Computed properties of Ge3Si3N8 (P3)

The starting structure is that of Si3N4 (P31c), with half of the Si replaced by Ge in one ordered arrangement.

GPAW relaxed the cell in PBEsol, with GPAW's PBE PAW data sets, plane waves to 850 eV, Gaussian smearing of 0.02 eV. A copy was also relaxed with the machine-learned potential PET-OMAD-S.

Computing times, on virtual CPUs of a shared server
Method | k-points | One run
PBEsol (GPAW) | 3×3×4 | 5.9 min on 4 CPUs
PET-OMAD-S | n/a | under 1 s on 1 CPU
One run is the wall time to compute the 28-atom cell from scratch, at fixed geometry with those k-points, plus any analysis of its bands, orbitals and charges, which differs between methods.

The crystal is trigonal, P3 (No. 143), with a = 8.019 Å, c = 5.822 Å. Its sites are N 3d (0.0368, 0.6443, 0.478), 3d (0.3847, 0.3327, 0.957), 1a (0, 0, 0.984), 3d (0.3280, 0.0057, 0.748), 1a (0, 0, 0.497), 1c (2/3, 1/3, 0.646), 3d (0.0018, 0.3108, 0.226), 1b (1/3, 2/3, 0.125); Si 3d (0.2492, 0.0825, 0.985), 3d (0.5736, 0.0882, 0.701); Ge 3d (0.0761, 0.5684, 0.190), 3d (0.0897, 0.2586, 0.496). Si has 4 N at 1.73 to 1.76 Å; Ge has 4 N at 1.82 to 1.86 Å.

Property | PBEsol | PET-OMAD-S
Band gap (eV) | 3.22 | n/a
Formation energy (eV/atom) | −0.654 | −0.725
Volume per atom (Å³) | 11.58 | 11.44
Bulk modulus (GPa) | n/a | 197
Harmonic-mean electron mass (m_e) | 0.389 | n/a

In PBEsol the gap is indirect; the valence edge is mainly N p; the conduction edge is mainly N s and Ge s. In Quantum ESPRESSO, PBEsol gives a formation energy of −0.720 eV/atom.

At 0 K, PET-OMAD-S finds no imaginary vibration in a supercell of 56 atoms.